Relaxed structures: CsPbCl3

A uniaxial stress strained CsPbCl3 along [110]. Positive strain is tensile. The atoms and the rest of the lattice relaxed, so that the only stress is the imposed one.

CsPbCl3 (Pm-3m), +1% uniaxial strain along [110], relaxed in r2SCAN (VASP):
{"group": "Cmmm", "cell": {"a": 7.967, "b": 8.104, "c": 5.671}, "sites": [["Cl", "2b", 0, 0.5, 0], ["Cl", "4f", 0.25, 0.25, 0.5], ["Cs", "2a", 0, 0, 0], ["Pb", "2c", 0, 0.5, 0.5]]}

CsPbCl3 (Pm-3m), +1% uniaxial strain along [110], relaxed in PBEsol (VASP):
{"group": "Cmmm", "cell": {"a": 7.892, "b": 8.031, "c": 5.621}, "sites": [["Cl", "2b", 0, 0.5, 0], ["Cl", "4f", 0.25, 0.25, 0.5], ["Cs", "2a", 0, 0, 0], ["Pb", "2c", 0, 0.5, 0.5]]}

CsPbCl3 (Pm-3m), +1% uniaxial strain along [110], relaxed in LDA (CP2K):
{"group": "Cmmm", "cell": {"a": 7.72, "b": 7.86, "c": 5.501}, "sites": [["Cl", "2b", 0, 0.5, 0], ["Cl", "4f", 0.25, 0.25, 0.5], ["Cs", "2a", 0, 0, 0], ["Pb", "2c", 0, 0.5, 0.5]]}

CsPbCl3 (Pm-3m), +2% uniaxial strain along [110], relaxed in r2SCAN (VASP):
{"group": "Cmmm", "cell": {"a": 7.911, "b": 8.185, "c": 5.669}, "sites": [["Cl", "2b", 0, 0.5, 0], ["Cl", "4f", 0.25, 0.25, 0.5], ["Cs", "2a", 0, 0, 0], ["Pb", "2c", 0, 0.5, 0.5]]}

CsPbCl3 (Pm-3m), +2% uniaxial strain along [110], relaxed in PBEsol (VASP):
{"group": "Cmmm", "cell": {"a": 7.834, "b": 8.111, "c": 5.619}, "sites": [["Cl", "2b", 0, 0.5, 0], ["Cl", "4f", 0.25, 0.25, 0.5], ["Cs", "2a", 0, 0, 0], ["Pb", "2c", 0, 0.5, 0.5]]}

CsPbCl3 (Pm-3m), +2% uniaxial strain along [110], relaxed in LDA (CP2K):
{"group": "Cmmm", "cell": {"a": 7.66, "b": 7.937, "c": 5.5}, "sites": [["Cl", "2b", 0, 0.5, 0], ["Cl", "4f", 0.25, 0.25, 0.5], ["Cs", "2a", 0, 0, 0], ["Pb", "2c", 0, 0.5, 0.5]]}

CsPbCl3 (Pm-3m), +3% uniaxial strain along [110], relaxed in r2SCAN (VASP):
{"group": "Cmmm", "cell": {"a": 7.855, "b": 8.265, "c": 5.667}, "sites": [["Cl", "2b", 0, 0.5, 0], ["Cl", "4f", 0.25, 0.25, 0.5], ["Cs", "2a", 0, 0, 0], ["Pb", "2c", 0, 0.5, 0.5]]}

CsPbCl3 (Pm-3m), +3% uniaxial strain along [110], relaxed in PBEsol (VASP):
{"group": "Cmmm", "cell": {"a": 7.776, "b": 8.19, "c": 5.618}, "sites": [["Cl", "2b", 0, 0.5, 0], ["Cl", "4f", 0.25, 0.25, 0.5], ["Cs", "2a", 0, 0, 0], ["Pb", "2c", 0, 0.5, 0.5]]}

CsPbCl3 (Pm-3m), +3% uniaxial strain along [110], relaxed in LDA (CP2K):
{"group": "Cmmm", "cell": {"a": 7.601, "b": 8.015, "c": 5.499}, "sites": [["Cl", "2b", 0, 0.5, 0], ["Cl", "4f", 0.25, 0.25, 0.5], ["Cs", "2a", 0, 0, 0], ["Pb", "2c", 0, 0.5, 0.5]]}

CsPbCl3 (Pm-3m), +3% uniaxial strain along [110], other dimensions held, relaxed in r2SCAN (VASP):
{"group": "Cmmm", "cell": {"a": 8.024, "b": 8.265, "c": 5.674}, "sites": [["Cl", "2b", 0, 0.5, 0], ["Cl", "4f", 0.25, 0.25, 0.5], ["Cs", "2a", 0, 0, 0], ["Pb", "2c", 0, 0.5, 0.5]]}

CsPbCl3 (Pm-3m), +3% uniaxial strain along [110], other dimensions held, relaxed in PBEsol (VASP):
{"group": "Cmmm", "cell": {"a": 7.952, "b": 8.19, "c": 5.623}, "sites": [["Cl", "2b", 0, 0.5, 0], ["Cl", "4f", 0.25, 0.25, 0.5], ["Cs", "2a", 0, 0, 0], ["Pb", "2c", 0, 0.5, 0.5]]}

CsPbCl3 (Pm-3m), +3% uniaxial strain along [110], other dimensions held, relaxed in LDA (CP2K):
{"group": "Cmmm", "cell": {"a": 7.782, "b": 8.015, "c": 5.503}, "sites": [["Cl", "2b", 0, 0.5, 0], ["Cl", "4f", 0.25, 0.25, 0.5], ["Cs", "2a", 0, 0, 0], ["Pb", "2c", 0, 0.5, 0.5]]}
